Relaxed structures: LaGa2

In LaGa2, every Ga atom was replaced by Cu, Ge or Hg. Each began in the structure of LaGa2, and the atoms and the lattice relaxed within its symmetry.

LaCu2 (P6/mmm), relaxed in LDA (CP2K):
{"group": "P6/mmm", "cell": {"a": 4.232, "c": 3.769}, "sites": [["Cu", "2d", "1/3", "2/3", 0.5], ["La", "1a", 0, 0, 0]]}

LaGe2 (P6/mmm), unstable to distortion according to a learned potential, relaxed in LDA (CP2K):
{"group": "P6/mmm", "cell": {"a": 4.364, "c": 4.157}, "sites": [["Ge", "2d", "1/3", "2/3", 0.5], ["La", "1a", 0, 0, 0]]}

LaHg2 (P6/mmm), relaxed in r2SCAN (VASP):
{"group": "P6/mmm", "cell": {"a": 5.027, "c": 3.646}, "sites": [["Hg", "2d", "1/3", "2/3", 0.5], ["La", "1a", 0, 0, 0]]}

LaHg2 (P6/mmm), held on the lattice of LaGa2, relaxed in PBEsol (VASP):
{"group": "P6/mmm", "cell": {"a": 4.273, "c": 4.379}, "sites": [["Hg", "2d", "1/3", "2/3", 0.5], ["La", "1a", 0, 0, 0]]}

LaHg2 (P6/mmm), held on the lattice of LaGa2, relaxed in r2SCAN (VASP):
{"group": "P6/mmm", "cell": {"a": 4.293, "c": 4.491}, "sites": [["Hg", "2d", "1/3", "2/3", 0.5], ["La", "1a", 0, 0, 0]]}

LaHg2 (P6/mmm), held on the lattice of LaGa2, relaxed in LDA (CP2K):
{"group": "P6/mmm", "cell": {"a": 4.237, "c": 4.351}, "sites": [["Hg", "2d", "1/3", "2/3", 0.5], ["La", "1a", 0, 0, 0]]}
